Relaxed structures: TaMo23Ir8

A second Ta atom was put on Mo sites at different distances from the first, in Ta-doped Mo3Ir. All runs used one cell of 32 atoms, in which the atoms and the lattice relaxed.

TaMo23Ir8 (I-4m2), relaxed in r2SCAN:
{"group": "I-4m2", "cell": {"a": 9.947, "c": 9.959}, "sites": [["Ir", "8i", 0, 0.2439, 0.1243], ["Ir", "8i", 0, 0.2441, 0.6245], ["Mo", "2b", 0, 0, 0.5], ["Mo", "2c", 0, 0.5, 0.25], ["Mo", "2d", 0, 0.5, 0.75], ["Mo", "4e", 0, 0, 0.2535], ["Mo", "4f", 0, 0.5, 0.0006], ["Mo", "16j", 0.1248, 0.2549, 0.3751], ["Mo", "16j", 0.125, 0.2554, 0.874], ["Ta", "2a", 0, 0, 0]]}

TaMo23Ir8 (I-4m2), relaxed in PBEsol:
{"group": "I-4m2", "cell": {"a": 9.89, "c": 9.906}, "sites": [["Ir", "8i", 0, 0.246, 0.1243], ["Ir", "8i", 0, 0.2462, 0.6244], ["Mo", "2b", 0, 0, 0.5], ["Mo", "2c", 0, 0.5, 0.25], ["Mo", "2d", 0, 0.5, 0.75], ["Mo", "4e", 0, 0, 0.2534], ["Mo", "4f", 0, 0.5, 0.0007], ["Mo", "16j", 0.1249, 0.2532, 0.3749], ["Mo", "16j", 0.1249, 0.2541, 0.874], ["Ta", "2a", 0, 0, 0]]}

TaMo11Ir4 (Immm), close pair, relaxed in r2SCAN:
{"group": "Immm", "cell": {"a": 9.953, "b": 9.956, "c": 9.989}, "sites": [["Ir", "4g", 0, 0.2436, 0], ["Ir", "4h", 0, 0.2443, 0.5], ["Ir", "8m", 0.2441, 0, 0.2498], ["Mo", "4i", 0, 0, 0.3787], ["Mo", "4j", 0, 0.5, 0.1242], ["Mo", "4j", 0, 0.5, 0.3745], ["Mo", "8n", 0.2445, 0.3751, 0.5], ["Mo", "8n", 0.2449, 0.3753, 0], ["Mo", "16o", 0.1248, 0.2557, 0.2511], ["Ta", "4i", 0, 0, 0.1291]]}

TaMo11Ir4 (Immm), close pair, relaxed in PBEsol:
{"group": "Immm", "cell": {"a": 9.898, "b": 9.9, "c": 9.935}, "sites": [["Ir", "4g", 0, 0.2451, 0], ["Ir", "4h", 0, 0.2457, 0.5], ["Ir", "8m", 0.2455, 0, 0.2499], ["Mo", "4i", 0, 0, 0.3786], ["Mo", "4j", 0, 0.5, 0.1243], ["Mo", "4j", 0, 0.5, 0.3745], ["Mo", "8n", 0.2451, 0.3752, 0.5], ["Mo", "8n", 0.2462, 0.3752, 0], ["Mo", "16o", 0.1248, 0.2549, 0.2509], ["Ta", "4i", 0, 0, 0.1289]]}

TaMo11Ir4 (P1), middle pair, relaxed in r2SCAN:
32
Lattice="-4.9838 -4.9836 4.9824 4.9776 4.9775 4.97 -4.9966 4.9903 4.9763" pbc="T T T"
Mo -1.29 -0.057 2.492
Ir -2.456 2.435 2.475
Ir -2.546 -2.501 2.552
Mo -0.034 2.568 3.733
Ir 0.006 0.051 4.915
Mo -2.471 3.702 4.921
Mo -2.438 -1.205 4.976
Ir -4.931 -0.04 4.992
Mo -2.544 1.246 5.028
Mo 2.467 3.738 4.966
Ir -4.961 4.999 4.988
Ir -0.051 5.013 5.032
Mo -4.997 -2.481 6.225
Mo 0.052 2.431 6.219
Mo -5.075 2.504 6.218
Mo -6.241 0.043 7.415
Ir -2.53 2.534 7.406
Mo 1.236 5.026 7.41
Mo -3.738 -0.025 7.516
Mo -1.256 0.015 7.471
Ta -3.754 4.993 7.475
Mo -1.219 4.954 7.515
Ir -2.516 7.443 7.451
Mo -4.933 2.431 8.71
Mo -0.085 2.516 8.704
Mo -0.001 7.462 8.704
Mo -2.476 1.236 9.904
Ta -7.495 1.253 9.944
Mo -2.544 3.74 10.005
Mo -2.445 6.238 9.956
Mo -5.006 2.574 11.202
Mo -3.762 4.921 12.434

TaMo11Ir4 (P1), middle pair, relaxed in PBEsol:
32
Lattice="-4.9573 -4.9572 4.9506 4.9552 4.9552 4.9464 -4.9627 4.9606 4.9486" pbc="T T T"
Ir -2.513 -2.482 2.525
Mo -1.279 -0.035 2.473
Ir -2.46 2.436 2.466
Mo -0.027 2.545 3.712
Ir 0.003 0.034 4.898
Mo -2.46 3.684 4.906
Mo 2.466 3.72 4.941
Mo -2.444 -1.2 4.952
Ir -4.916 -0.02 4.958
Mo -2.506 1.24 4.985
Ir -4.933 4.968 4.956
Ir -0.033 4.978 4.994
Mo -4.972 -2.465 6.187
Mo 0.045 2.43 6.185
Mo -5.027 2.483 6.185
Mo -6.203 0.02 7.382
Mo -1.244 0.009 7.429
Ir -2.502 2.509 7.377
Ta -3.725 4.96 7.437
Mo 1.236 4.982 7.386
Ir -2.493 7.407 7.414
Mo -3.713 -0.015 7.458
Mo -1.208 4.936 7.464
Mo -4.91 2.428 8.66
Mo -0.068 2.502 8.658
Mo 0.004 7.427 8.658
Ta -7.443 1.243 9.883
Mo -2.467 1.231 9.862
Mo -2.502 3.722 9.938
Mo -2.442 6.205 9.909
Mo -4.965 2.547 11.136
Mo -3.731 4.915 12.359

TaMo11Ir4 (P1), far pair, relaxed in r2SCAN:
32
Lattice="-4.9754 -4.9764 4.9777 4.9963 4.9745 4.9966 -4.9774 4.9765 4.9757" pbc="T T T"
Mo -1.278 -0.043 2.448
Ir -2.456 2.426 2.534
Mo 0.034 2.545 3.741
Ir -0.007 -0.004 4.926
Mo -2.539 3.732 4.913
Ir -4.93 -4.919 4.987
Mo -2.478 -1.243 4.983
Mo 2.572 3.729 5.006
Ir 0.056 4.916 5.022
Mo -2.469 1.242 5.053
Mo -0.029 2.443 6.196
Mo -4.949 2.462 6.225
Mo -5.03 -2.469 6.262
Mo -3.716 0.005 7.426
Mo -1.194 4.994 7.421
Ir -2.51 -2.499 7.452
Mo -6.213 0.049 7.514
Mo -1.229 -0.027 7.503
Ir -2.47 2.546 7.52
Ir 2.449 2.484 7.469
Ta -3.726 4.97 7.496
Mo 1.262 5.032 7.51
Mo -5.019 2.442 8.71
Ta 0.042 2.481 8.726
Mo -0.03 7.47 8.734
Mo -2.539 1.243 9.911
Ir -0.005 4.965 9.939
Mo -7.377 1.245 9.974
Mo -2.473 6.22 9.973
Mo -2.458 3.732 10.053
Mo -4.918 2.537 11.215
Mo -3.721 4.931 12.408

TaMo11Ir4 (P1), far pair, relaxed in PBEsol:
32
Lattice="-4.955 -4.9504 4.9569 4.9592 4.9485 4.9592 -4.9569 4.9504 4.955" pbc="T T T"
Mo -1.273 -0.038 2.464
Ir -2.443 2.434 2.496
Ir 2.455 2.456 2.476
Mo 0.003 2.527 3.718
Ir 0.004 0.009 4.905
Mo -2.513 3.712 4.907
Ir -4.937 -4.909 4.966
Mo -2.46 -1.238 4.97
Mo -2.477 1.236 5.005
Mo 2.529 3.71 4.959
Ir 0.021 4.907 4.991
Mo -4.978 -2.456 6.232
Mo -0.012 2.438 6.163
Mo -4.959 2.454 6.197
Mo -6.192 0.041 7.449
Mo -3.71 0.006 7.421
Mo -1.235 -0.022 7.434
Ir 2.428 2.482 7.439
Ta -3.717 4.945 7.438
Mo -1.202 4.969 7.412
Mo 1.242 5.002 7.439
Ir -2.467 2.515 7.453
Mo -4.977 2.43 8.666
Ta 0.006 2.468 8.675
Mo -0.011 7.43 8.68
Mo -7.368 1.237 9.909
Mo -2.524 1.236 9.88
Ir -0.001 4.929 9.891
Mo -2.463 6.186 9.93
Mo -2.48 3.711 9.979
Mo -4.941 2.514 11.156
Mo -3.722 4.903 12.37
